Pb3PO4F3 (P1)

Pb3PO4F3 was modelled from Ge3PO4F3 (P1) by replacing Ge by Pb.

Our DFT code relaxed the cell in PBEsol, with our DFT code's soft PAW datasets, plane waves to 420 eV, Gaussian smearing of 0.02 eV. That geometry also served for the hybrid HSE06 (our DFT code). A copy was also relaxed with the machine-learned potential SevenNet-0.

Computing times, on virtual CPUs of a shared AMD EPYC server
Method | k-points | One run
PBEsol (our DFT code) | 6×4×4 | 66 s on 1 CPU
HSE06 (our DFT code) | 3×2×2 | 44 s on 1 CPU
DSH (our DFT code) | 3×2×2 | 62 s on 1 CPU
HSE06+BSE (VASP) | 5×4×4 | not given
SevenNet-0 | n/a | under 1 s on 1 CPU
One run is the wall time to compute the 11-atom cell from scratch, at fixed geometry with those k-points, plus any analysis of its bands, orbitals and charges, which differs between methods. One run of DSH (our DFT code) leaves out the run for its permittivity. The time of a method with +BSE in its name includes its semilocal bands and screening, but not the run whose gap it borrows.

An atom moved by 0.9 Å as the cell relaxed, so its bonds may not be those that it was built with. Spin-orbit coupling is left out of the properties listed below, though the crystal holds Pb. The formation energy's elemental references include orthorhombic P.

The crystal is triclinic (P1). Its primitive cell in POSCAR format:
Pb3PO4F3
1.0
4.5664 -0.1708 0.0055
-1.7471 7.1539 0.1453
-1.682 -3.0976 6.232
O F P Pb
4 3 1 3
Direct
0.0914 0.052 0.6443
0.3646 0.858 0.4306
0.5807 0.0188 0.8383
0.6255 0.26 0.6473
0.2266 0.4094 0.0536
0.6655 0.7866 0.0755
0.8972 0.6792 0.721
0.4343 0.0488 0.6405
0.0695 0.0073 0.9823
0.1912 0.4408 0.747
0.7196 0.6952 0.3512

Property | PBEsol | HSE06 | SevenNet-0
Band gap (eV) | 3.80 | 5.08 | n/a
Formation energy (eV/atom) | −2.055 | n/a | −2.082
Volume per atom (Å³) | 18.54 | n/a | 19.95
Mean static permittivity | 16.4 | n/a | n/a

In PBEsol the gap is indirect; the valence edge is mainly O p; the conduction edge is mainly Pb p. The hybrid DSH in our DFT code disagrees on the band gap, giving 6.71 eV. PBEsol in the program GPAW has no result, as its relaxation didn't settle in 14 steps. Local-orbital PBEsol in the program CP2K has no result, as its relaxation didn't settle in 14 steps. Excitons were added by the Bethe-Salpeter equation (HSE06+BSE, in VASP), on PBEsol bands moved rigidly to the gap of HSE06. In tests, such excitons' binding energies lay up to 35% above those of published calculations. The ions are held still. In a polar crystal their screening weakens the real binding, at times severalfold if it is well under 1 eV. The equation's k-mesh and limited bands can put its refractive index 5% off, or 10% near the absorption edge. HSE06's gap is often 1 to 3 eV too narrow in a wide-gap crystal, and about 1 eV in a thin film, which puts the excitons too low by as much, and an index up to 15% too high. In HSE06+BSE, the lowest direct exciton's binding energy is 0.74 eV, the lowest bright exciton's energy is 4.45 eV and the mean refractive index at 589 nm is 2.01. The binding energy counts from the smallest direct gap, and that exciton is bright.

At 0 K, PBEsol finds no imaginary vibration at the zone centre.